Relaxed structures: LiTaO3

A uniaxial stress strained LiTaO3 along [1-100]. Positive strain is tensile. The atoms and the rest of the lattice relaxed, so that the only stress is the imposed one.

LiTaO3 (R3c), relaxed in HSE06 (VASP):
{"group": "R3c", "cell": {"a": 5.14, "c": 13.783}, "sites": [["Li", "6a", 0, 0, 0.0019], ["O", "18b", 0.0491, 0.3434, 0.2887], ["Ta", "6a", 0, 0, 0.2191]]}

LiTaO3 (R3c), -1% uniaxial strain along [1-100], relaxed in HSE06 (VASP):
{"group": "Cc", "cell": {"a": 8.814, "b": 5.146, "c": 5.461, "beta": 122.47}, "sites": [["Li", "4a", 0.2472, 0.251, 0.4924], ["O", "4a", 0.1092, 0.0543, 0.6333], ["O", "4a", 0.2895, 0.3739, 0.1351], ["O", "4a", 0.4851, 0.0694, 0.6348], ["Ta", "4a", 0.0319, 0.2508, 0.8431]]}

LiTaO3 (R3c), -1% uniaxial strain along [1-100], relaxed in PBEsol (VASP):
{"group": "Cc", "cell": {"a": 8.821, "b": 5.151, "c": 5.461, "beta": 122.5}, "sites": [["Li", "4a", 0.2472, 0.2506, 0.4924], ["O", "4a", 0.1099, 0.0543, 0.6329], ["O", "4a", 0.2892, 0.3755, 0.1345], ["O", "4a", 0.4843, 0.0705, 0.6342], ["Ta", "4a", 0.0324, 0.2508, 0.8447]]}

LiTaO3 (R3c), -1% uniaxial strain along [1-100], relaxed in r2SCAN (VASP):
{"group": "Cc", "cell": {"a": 8.808, "b": 5.144, "c": 5.47, "beta": 122.4}, "sites": [["Li", "4a", 0.2464, 0.2509, 0.4894], ["O", "4a", 0.1112, 0.0553, 0.6343], ["O", "4a", 0.2895, 0.3771, 0.1362], ["O", "4a", 0.4839, 0.0714, 0.6358], ["Ta", "4a", 0.0318, 0.2508, 0.8428]]}

LiTaO3 (R3c), +1% uniaxial strain along [1-100], relaxed in HSE06 (VASP):
{"group": "Cc", "cell": {"a": 8.992, "b": 5.133, "c": 5.48, "beta": 123.23}, "sites": [["Li", "4a", 0.2485, 0.2494, 0.4943], ["O", "4a", 0.1078, 0.0529, 0.6351], ["O", "4a", 0.2898, 0.3712, 0.1332], ["O", "4a", 0.4868, 0.0681, 0.6334], ["Ta", "4a", 0.03, 0.2492, 0.8427]]}

LiTaO3 (R3c), +1% uniaxial strain along [1-100], relaxed in PBEsol (VASP):
{"group": "Cc", "cell": {"a": 8.999, "b": 5.138, "c": 5.479, "beta": 123.27}, "sites": [["Li", "4a", 0.2489, 0.2494, 0.4959], ["O", "4a", 0.1083, 0.0536, 0.6339], ["O", "4a", 0.2892, 0.3725, 0.1322], ["O", "4a", 0.4859, 0.0693, 0.6325], ["Ta", "4a", 0.0306, 0.2492, 0.8442]]}

LiTaO3 (R3c), +1% uniaxial strain along [1-100], relaxed in r2SCAN (VASP):
{"group": "Cc", "cell": {"a": 8.986, "b": 5.129, "c": 5.487, "beta": 123.15}, "sites": [["Li", "4a", 0.2479, 0.2482, 0.4923], ["O", "4a", 0.11, 0.0541, 0.6361], ["O", "4a", 0.2898, 0.3747, 0.134], ["O", "4a", 0.4854, 0.0702, 0.634], ["Ta", "4a", 0.0298, 0.2491, 0.8424]]}

LiTaO3 (R3c), +2% uniaxial strain along [1-100], relaxed in HSE06 (VASP):
{"group": "Cc", "cell": {"a": 9.081, "b": 5.127, "c": 5.489, "beta": 123.58}, "sites": [["Li", "4a", 0.2492, 0.2488, 0.4965], ["O", "4a", 0.1071, 0.0521, 0.6358], ["O", "4a", 0.2901, 0.3701, 0.1319], ["O", "4a", 0.4877, 0.0673, 0.6323], ["Ta", "4a", 0.0289, 0.2482, 0.8423]]}

LiTaO3 (R3c), +2% uniaxial strain along [1-100], relaxed in PBEsol (VASP):
{"group": "Cc", "cell": {"a": 9.088, "b": 5.131, "c": 5.489, "beta": 123.65}, "sites": [["Li", "4a", 0.2495, 0.2488, 0.4973], ["O", "4a", 0.1077, 0.053, 0.6347], ["O", "4a", 0.2893, 0.3712, 0.1312], ["O", "4a", 0.4868, 0.0686, 0.6316], ["Ta", "4a", 0.0296, 0.2483, 0.8439]]}

LiTaO3 (R3c), +2% uniaxial strain along [1-100], relaxed in r2SCAN (VASP):
{"group": "Cc", "cell": {"a": 9.075, "b": 5.123, "c": 5.495, "beta": 123.49}, "sites": [["Li", "4a", 0.2482, 0.2482, 0.4935], ["O", "4a", 0.1094, 0.0534, 0.6368], ["O", "4a", 0.2901, 0.3735, 0.1329], ["O", "4a", 0.4865, 0.0696, 0.6334], ["Ta", "4a", 0.0288, 0.2482, 0.8421]]}

LiTaO3 (R3c), +2% uniaxial strain along [1-100], other dimensions held, relaxed in HSE06 (VASP):
{"group": "Cc", "cell": {"a": 9.081, "b": 5.14, "c": 5.502, "beta": 123.38}, "sites": [["Li", "4a", 0.2486, 0.2494, 0.4949], ["O", "4a", 0.1064, 0.0515, 0.6358], ["O", "4a", 0.2904, 0.3685, 0.1326], ["O", "4a", 0.4886, 0.0665, 0.6333], ["Ta", "4a", 0.0289, 0.2483, 0.8422]]}

LiTaO3 (R3c), +2% uniaxial strain along [1-100], other dimensions held, relaxed in PBEsol (VASP):
{"group": "Cc", "cell": {"a": 9.088, "b": 5.144, "c": 5.502, "beta": 123.41}, "sites": [["Li", "4a", 0.2492, 0.2492, 0.4965], ["O", "4a", 0.1069, 0.0525, 0.6344], ["O", "4a", 0.2896, 0.3695, 0.1315], ["O", "4a", 0.4877, 0.0677, 0.6324], ["Ta", "4a", 0.0295, 0.2483, 0.8439]]}

LiTaO3 (R3c), +2% uniaxial strain along [1-100], other dimensions held, relaxed in r2SCAN (VASP):
{"group": "Cc", "cell": {"a": 9.075, "b": 5.137, "c": 5.511, "beta": 123.3}, "sites": [["Li", "4a", 0.248, 0.2477, 0.4928], ["O", "4a", 0.1087, 0.0528, 0.6369], ["O", "4a", 0.2904, 0.3721, 0.1333], ["O", "4a", 0.4871, 0.0686, 0.6338], ["Ta", "4a", 0.0288, 0.2483, 0.842]]}
